Relaxed structures: AgPd2AuSn2

In AgPd2AuSn2, one Au atom in 6 was replaced by Zn or Hg. All runs used one cell of 36 atoms, in which the atoms and the lattice relaxed.

AgPd2AuSn2 (P-3m1), relaxed in PBEsol (VASP):
{"group": "P-3m1", "cell": {"a": 4.643, "c": 5.661}, "sites": [["Ag", "1a", 0, 0, 0], ["Au", "1b", 0, 0, 0.5], ["Pd", "2d", "1/3", "2/3", 0.2629], ["Sn", "2d", "1/3", "2/3", 0.7577]]}

AgPd2AuSn2 (P-3m1), relaxed in TPSS (VASP):
{"group": "P-3m1", "cell": {"a": 4.669, "c": 5.697}, "sites": [["Ag", "1a", 0, 0, 0], ["Au", "1b", 0, 0, 0.5], ["Pd", "2d", "1/3", "2/3", 0.7376], ["Sn", "2d", "1/3", "2/3", 0.2427]]}

Zn substituting for Au in AgPd2AuSn2 (P-3m1), 1 in 6, relaxed in PBEsol (VASP):
{"group": "P-31m", "cell": {"a": 8.045, "c": 11.292}, "sites": [["Ag", "2e", 0, 0, 0.2406], ["Ag", "4h", "1/3", "2/3", 0.2519], ["Au", "1b", 0, 0, 0.5], ["Au", "2c", "1/3", "2/3", 0], ["Au", "2d", "1/3", "2/3", 0.5], ["Pd", "6k", 0, 0.3088, 0.1062], ["Pd", "6k", 0, 0.3505, 0.6129], ["Sn", "6k", 0, 0.3177, 0.3656], ["Sn", "6k", 0, 0.3519, 0.8639], ["Zn", "1a", 0, 0, 0]]}

Hg substituting for Au in AgPd2AuSn2 (P-3m1), 1 in 6, relaxed in PBEsol (VASP):
{"group": "P-31m", "cell": {"a": 8.07, "c": 11.332}, "sites": [["Ag", "2e", 0, 0, 0.2511], ["Ag", "4h", "1/3", "2/3", 0.251], ["Au", "1b", 0, 0, 0.5], ["Au", "2c", "1/3", "2/3", 0], ["Au", "2d", "1/3", "2/3", 0.5], ["Hg", "1a", 0, 0, 0], ["Pd", "6k", 0, 0.3219, 0.1175], ["Pd", "6k", 0, 0.3365, 0.6177], ["Sn", "6k", 0, 0.3303, 0.371], ["Sn", "6k", 0, 0.3462, 0.8682]]}

Hg substituting for Au in AgPd2AuSn2 (P-3m1), 1 in 6, relaxed in TPSS (VASP):
{"group": "P-31m", "cell": {"a": 8.115, "c": 11.407}, "sites": [["Ag", "2e", 0, 0, 0.2511], ["Ag", "4h", "1/3", "2/3", 0.2509], ["Au", "1b", 0, 0, 0.5], ["Au", "2c", "1/3", "2/3", 0], ["Au", "2d", "1/3", "2/3", 0.5], ["Hg", "1a", 0, 0, 0], ["Pd", "6k", 0, 0.3242, 0.1175], ["Pd", "6k", 0, 0.3344, 0.6173], ["Sn", "6k", 0, 0.3321, 0.3709], ["Sn", "6k", 0, 0.3444, 0.868]]}
